Sc3Fe2Ge3 (Cmcm)

The starting structure is that of Sc3Co2Ge3 (Cmcm), with Co replaced by Fe.

Method
VASP relaxed the atoms and the lattice in PBE, with PBE PAW potentials (Sc_sv, Fe_pv, Ge_d), a 520 eV cutoff, Gaussian smearing of 0.1 eV and 7×7×2 k-points along the computed cell's own vectors. The spins are collinear and spin–orbit coupling is left out, so no moment has an orbital part. An atom's moment is the part within a sphere round it, so the atoms' moments needn't add up to the cell's. In a test, a search of spin orders like the one below ended with antiparallel spins for three in four known antiferromagnets, and with parallel ones for seven in eight ferromagnets.

Computing times, on virtual CPUs of a shared server
Method | k-points | Work | Runs | Total CPU time
PBE (VASP) | 7×7×2 | 1 cell of 16 atoms, relaxed | 5 | 6.2 h
A total includes any relaxation, mostly from another method's geometry, and further runs for band edges, spin states, other properties or references, whose cells and meshes can differ.

The PBE formation energy is against the pure elements, each relaxed by the same method, and has no fitted corrections. In a test on known compounds, such values lay typically 0.05 eV per atom from measured enthalpies, and over 0.18 in one case of ten. It doesn't show whether the crystal is stable against other compounds.

Structure
The crystal is orthorhombic (Cmcm). Its 16-atom cell in JSON:
{"lattice_angstrom": [[2.0125, -5.069, 0.0], [2.0125, 5.069, 0.0], [0.0, 0.0, 13.1269]], "species": ["Sc", "Sc", "Sc", "Sc", "Sc", "Sc", "Fe", "Fe", "Fe", "Fe", "Ge", "Ge", "Ge", "Ge", "Ge", "Ge"], "fractional": [[0.5814, 0.4186, 0.3886], [0.4186, 0.5814, 0.6114], [0.4186, 0.5814, 0.8886], [0.5814, 0.4186, 0.1114], [0.8552, 0.1448, 0.25], [0.1448, 0.8552, 0.75], [0.2838, 0.7162, 0.4162], [0.7162, 0.2838, 0.5838], [0.7162, 0.2838, 0.9162], [0.2838, 0.7162, 0.0838], [0.8832, 0.1168, 0.4566], [0.1168, 0.8832, 0.5434], [0.1168, 0.8832, 0.9566], [0.8832, 0.1168, 0.0434], [0.1635, 0.8365, 0.25], [0.8365, 0.1635, 0.75]]}

Spin moments in μB, in the same order of atoms:
PBE: 0.00 0.00 0.00 0.00 0.00 0.00 0.00 0.00 0.00 0.00 0.00 0.00 0.00 0.00 0.00 0.00

Results
Net spin moment of the 16-atom cell: PBE gives 0.00 μB
Formation energy: PBE gives −0.633 eV/atom
Volume: PBE gives 16.74 Å³ per atom

In PBE the state given has no atom with a moment of 0.1 μB or more, and no gap or one of under 0.1 eV. Its spins started with sizes of 3 μB on Fe. The crystal was first relaxed from a start with parallel spins, and two other patterns of signs were then tried at that geometry. The first state is the one given. The nearest other had antiparallel spins that cancel, and lay within 1 meV per atom of Fe of it, above or below. So small a difference leaves the true order open. The relaxation kept the symmetry of the atoms and their starting spins. Any distortions of under 0.02 Å were then averaged out.